Relaxed structures: Zn3SSe2

Films of Zn3SSe2 with (10-10) faces were cut to different thicknesses. Each has the bulk's composition, and bare surfaces. The in-plane lattice was held at the bulk's, and all atoms relaxed.

Zn3SSe2 (P63mc), relaxed in PBE (GPAW):
{"group": "P6_3mc", "cell": {"a": 3.976, "c": 19.592}, "sites": [["S", "2b", "1/3", "2/3", 0.4588], ["Se", "2b", "1/3", "2/3", 0.1223], ["Se", "2b", "1/3", "2/3", 0.7933], ["Zn", "2b", "1/3", "2/3", 0.3383], ["Zn", "2b", "1/3", "2/3", 0.6669], ["Zn", "2b", "1/3", "2/3", 0.9954]]}

The (10-10) surface of Zn3SSe2 (P63mc), 3.4 Å film, relaxed in PBE (GPAW):
12
Lattice="3.9764 0 0 0 19.5919 0 0 0 14.1479" pbc="T T F"
Se 1.988 4.286 6.056
Se 1.988 17.249 6.089
Zn 0 3.093 6.699
S 1.988 10.746 6.705
Zn 0 16.159 6.895
Zn 1.988 19.487 6.961
Zn 0 9.691 7.187
Zn 1.988 6.363 7.253
S 0 0.95 7.443
Zn 1.988 12.889 7.449
Se 0 7.453 8.059
Se 0 14.082 8.091

The (10-10) surface of Zn3SSe2 (P63mc), 6.9 Å film, relaxed in PBE (GPAW):
24
Lattice="3.9764 0 0 0 19.5919 0 0 0 17.5916" pbc="T T F"
Se 1.988 17.263 6.241
Se 1.988 3.976 6.261
S 1.988 10.615 6.394
Zn 1.988 6.197 7.04
Zn 1.988 12.756 7.029
Zn 1.988 19.435 7.168
Zn 0 3.325 7.537
Zn 0 9.995 7.463
Zn 0 16.557 7.475
Se 0 13.987 7.644
Se 0 7.44 7.663
S 0 0.904 7.79
S 0 10.699 9.802
Se 0 4.191 9.948
Se 0 17.236 9.929
Zn 0 0.199 10.129
Zn 0 6.761 10.116
Zn 0 13.121 10.055
Zn 1.988 9.64 10.423
Zn 1.988 2.96 10.563
Zn 1.988 15.993 10.551
S 1.988 0.819 11.197
Se 1.988 13.772 11.331
Se 1.988 7.467 11.351

The (10-10) surface of Zn3SSe2 (P63mc), 10.3 Å film, relaxed in PBE (GPAW):
36
Lattice="3.9764 0 0 0 19.5919 0 0 0 21.0352" pbc="T T F"
Se 1.988 3.929 6.221
Se 1.988 17.228 6.229
S 1.988 10.56 6.488
Zn 1.988 6.152 6.988
Zn 1.988 12.718 7.029
Zn 1.988 19.394 7.159
Zn 0 3.288 7.508
Zn 0 16.544 7.484
Se 0 7.403 7.605
Zn 0 9.969 7.583
Se 0 13.971 7.607
S 0 0.875 7.783
Se 0 4.105 9.893
S 0 10.684 9.891
Se 0 17.253 9.9
Zn 0 6.589 9.975
Zn 0 13.063 9.959
Zn 0 0.153 10.077
Zn 1.988 9.949 10.958
S 1.988 0.888 11.144
Zn 1.988 3.267 11.076
Se 1.988 7.457 11.135
Se 1.988 13.901 11.142
Zn 1.988 16.385 11.06
S 1.988 10.671 13.252
Se 1.988 4.175 13.428
Se 1.988 17.199 13.43
Zn 1.988 0.173 13.452
Zn 1.988 13.084 13.528
Zn 1.988 6.749 13.551
Zn 0 9.598 13.876
Zn 0 2.922 14.007
Zn 0 15.948 14.048
S 0 0.764 14.547
Se 0 7.432 14.806
Se 0 13.725 14.815
